Relaxed structures: PdSn4

Films of PdSn4 were cut with (001) or (110) faces. Each has the bulk's composition, and bare surfaces. The in-plane lattice was held at the bulk's, and all atoms relaxed.

PdSn4 (Ccce), relaxed in LDA (SIESTA):
{"group": "Ccce", "origin": 2, "cell": {"a": 6.396, "b": 11.445, "c": 6.382}, "sites": [["Pd", "4a", 0, 0.25, 0.25], ["Sn", "16i", 0.169, 0.1232, 0.9205]]}

The (001) surface of PdSn4 (Ccce), 9.8 Å film, relaxed in PBE (Quantum ESPRESSO):
15
Lattice="6.5446 0 0 -3.2723 5.8383 0 0 0 21.7664" pbc="T T F"
Sn 1.311 1.356 6.668
Sn 1.961 4.483 6.668
Pd 3.272 0 7.9
Sn 5.51 1.477 8.597
Sn -2.238 4.362 8.597
Sn 2.075 1.492 9.857
Sn 1.197 4.346 9.857
Pd 0 0 10.883
Sn 4.47 1.492 11.91
Sn -1.197 4.346 11.91
Sn 1.034 1.477 13.169
Sn 2.238 4.362 13.169
Pd 3.272 0 13.866
Sn 5.233 1.356 15.098
Sn -1.961 4.483 15.098

The (001) surface of PdSn4 (Ccce), 9.8 Å film, relaxed in LDA (SIESTA):
15
Lattice="6.3965 0 0 -3.1982 5.7231 0 0 0 21.7664" pbc="T T F"
Sn 1.317 1.374 6.78
Sn 1.882 4.35 6.78
Pd 3.198 0 7.998
Sn 5.385 1.471 8.635
Sn -2.187 4.252 8.635
Sn 2.031 1.476 9.91
Sn 1.167 4.247 9.91
Pd 0 0 10.883
Sn 4.366 1.476 11.857
Sn -1.167 4.247 11.857
Sn 1.011 1.471 13.131
Sn 2.187 4.252 13.131
Pd 3.198 0 13.769
Sn 5.08 1.374 14.986
Sn -1.882 4.35 14.986

The (110) surface of PdSn4 (Ccce), 8.6 Å film, relaxed in PBE (Quantum ESPRESSO):
15
Lattice="6.5357 0 0 0 6.6928 0 0 0 21.0575" pbc="T T F"
Sn 5.033 6.446 6.812
Sn 2.061 6.48 7.64
Sn 2.248 3.426 7.877
Pd 0.141 1.688 8.012
Sn 5.367 4.002 8.575
Sn 4.467 0.914 9.516
Sn 1.264 1.391 10.537
Pd 3.393 3.2 10.529
Sn 1.264 5.009 10.521
Sn 4.467 5.486 11.542
Sn 5.367 2.398 12.482
Pd 0.141 4.712 13.045
Sn 2.248 2.974 13.18
Sn 2.061 6.613 13.417
Sn 5.033 6.647 14.246

The (110) surface of PdSn4 (Ccce), 8.6 Å film, relaxed in r2SCAN (VASP):
15
Lattice="6.4381 0 0 0 6.6251 0 0 0 21.0575" pbc="T T F"
Sn 4.962 6.408 6.871
Sn 2.059 6.486 7.64
Sn 2.11 3.533 7.947
Pd 0.147 1.703 8.037
Sn 5.254 3.961 8.565
Sn 4.455 0.924 9.565
Sn 1.283 1.344 10.487
Pd 3.351 3.168 10.529
Sn 1.283 4.991 10.57
Sn 4.455 5.411 11.493
Sn 5.254 2.375 12.493
Pd 0.147 4.632 13.021
Sn 2.11 2.803 13.11
Sn 2.059 6.474 13.418
Sn 4.962 6.553 14.187

The (110) surface of PdSn4 (Ccce), 8.6 Å film, relaxed in LDA (SIESTA):
15
Lattice="6.3822 0 0 0 6.5561 0 0 0 21.0575" pbc="T T F"
Sn 4.941 6.323 6.887
Sn 2.029 6.341 7.682
Sn 2.223 3.344 7.887
Pd 0.159 1.647 8.093
Sn 5.218 3.908 8.595
Sn 4.357 0.9 9.553
Pd 3.269 3.135 10.529
Sn 1.193 4.908 10.468
Sn 1.193 1.361 10.589
Sn 4.357 5.369 11.505
Sn 5.218 2.361 12.462
Pd 0.159 4.623 12.964
Sn 2.223 2.925 13.171
Sn 2.029 6.484 13.376
Sn 4.941 6.503 14.171
